Relaxed structures: YPdBC

The outermost plane of Pd on both faces of a (100) film of YPdBC was replaced by Cu, Rh or Pt. The film has 20 atoms in its cell. They relaxed, at the in-plane lattice that an earlier step gave it.

A (100) film of YPdBC, about 9 Å thick (on the ordered crystal's own axes), relaxed in PBEsol:
20
Lattice="3.7079 0 0 0 7.7122 0 0 0 20.4155" pbc="T T F"
Pd 0 7.579 6.406
B 1.854 6.417 6.546
Y 1.854 2.68 6.749
C 1.854 4.989 6.694
Pd 1.854 0.054 8.298
B 0 1.203 8.268
C 0 2.718 8.302
Y 0 5.134 8.368
Pd 0 0.05 10.208
Y 1.854 2.646 10.208
C 1.854 5.046 10.208
B 1.854 6.526 10.208
Y 0 5.134 12.047
Pd 1.854 0.054 12.118
B 0 1.203 12.148
C 0 2.718 12.114
Y 1.854 2.68 13.666
C 1.854 4.989 13.721
B 1.854 6.417 13.87
Pd 0 7.579 14.009

A (100) film of YPdBC, about 9 Å thick (on the ordered crystal's own axes), with Cu for the outermost Pd, relaxed in PBEsol:
20
Lattice="3.7079 0 0 0 7.7122 0 0 0 20.6027" pbc="T T F"
B 1.854 6.412 6.687
Cu 0 7.462 6.662
C 1.854 4.991 6.758
Y 1.854 2.681 6.865
Pd 1.854 0.071 8.344
C 0 2.758 8.381
B 0 1.266 8.478
Y 0 5.139 8.491
Pd 0 0.057 10.301
Y 1.854 2.637 10.301
C 1.854 5.044 10.301
B 1.854 6.518 10.301
B 0 1.266 12.125
Y 0 5.139 12.112
C 0 2.758 12.222
Pd 1.854 0.071 12.259
Y 1.854 2.681 13.737
C 1.854 4.991 13.844
B 1.854 6.412 13.916
Cu 0 7.462 13.941

A (100) film of YPdBC, about 9 Å thick (on the ordered crystal's own axes), with Rh for the outermost Pd, relaxed in PBEsol:
20
Lattice="3.7079 0 0 0 7.7122 0 0 0 20.6027" pbc="T T F"
Rh 0 7.579 6.558
B 1.854 6.451 6.685
Y 1.854 2.668 6.82
C 1.854 4.996 6.767
B 0 1.197 8.216
Pd 1.854 0.045 8.438
C 0 2.709 8.41
Y 0 5.141 8.452
Pd 0 0.051 10.301
Y 1.854 2.647 10.301
C 1.854 5.033 10.301
B 1.854 6.512 10.301
Pd 1.854 0.045 12.165
C 0 2.709 12.193
Y 0 5.141 12.151
B 0 1.197 12.387
Y 1.854 2.668 13.783
C 1.854 4.996 13.835
B 1.854 6.451 13.917
Rh 0 7.579 14.045

A (100) film of YPdBC, about 9 Å thick (on the ordered crystal's own axes), with Pt for the outermost Pd, relaxed in PBEsol:
20
Lattice="3.7079 0 0 0 7.7122 0 0 0 20.6027" pbc="T T F"
Pt 0 7.57 6.529
B 1.854 6.434 6.566
Y 1.854 2.677 6.822
C 1.854 4.997 6.77
B 0 1.2 8.318
Pd 1.854 0.052 8.419
C 0 2.716 8.394
Y 0 5.13 8.453
Pd 0 0.052 10.301
Y 1.854 2.642 10.301
C 1.854 5.046 10.301
B 1.854 6.523 10.301
Y 0 5.13 12.15
Pd 1.854 0.052 12.183
C 0 2.716 12.208
B 0 1.2 12.285
Y 1.854 2.677 13.781
C 1.854 4.997 13.833
B 1.854 6.434 14.037
Pt 0 7.57 14.073
